Relaxed structures: ZrHfO4

Hydrostatic pressure was applied to ZrHfO4. The atoms and the lattice relaxed at each pressure.

ZrHfO4 (P-4m2), at 6 GPa, relaxed in PBE (VASP):
{"group": "P-4m2", "cell": {"a": 3.576, "c": 5.168}, "sites": [["Hf", "1a", 0, 0, 0], ["O", "2g", 0, 0.5, 0.1998], ["O", "2g", 0, 0.5, 0.7037], ["Zr", "1c", 0.5, 0.5, 0.5]]}

ZrHfO4 (P-4m2), at 9 GPa, relaxed in PBE (VASP):
{"group": "P-4m2", "cell": {"a": 3.563, "c": 5.133}, "sites": [["Hf", "1a", 0, 0, 0], ["O", "2g", 0, 0.5, 0.2031], ["O", "2g", 0, 0.5, 0.707], ["Zr", "1c", 0.5, 0.5, 0.5]]}

ZrHfO4 (P-4m2), at 12 GPa, relaxed in PBE (VASP):
{"group": "P-4m2", "cell": {"a": 3.55, "c": 5.101}, "sites": [["Hf", "1a", 0, 0, 0], ["O", "2g", 0, 0.5, 0.2062], ["O", "2g", 0, 0.5, 0.7101], ["Zr", "1c", 0.5, 0.5, 0.5]]}
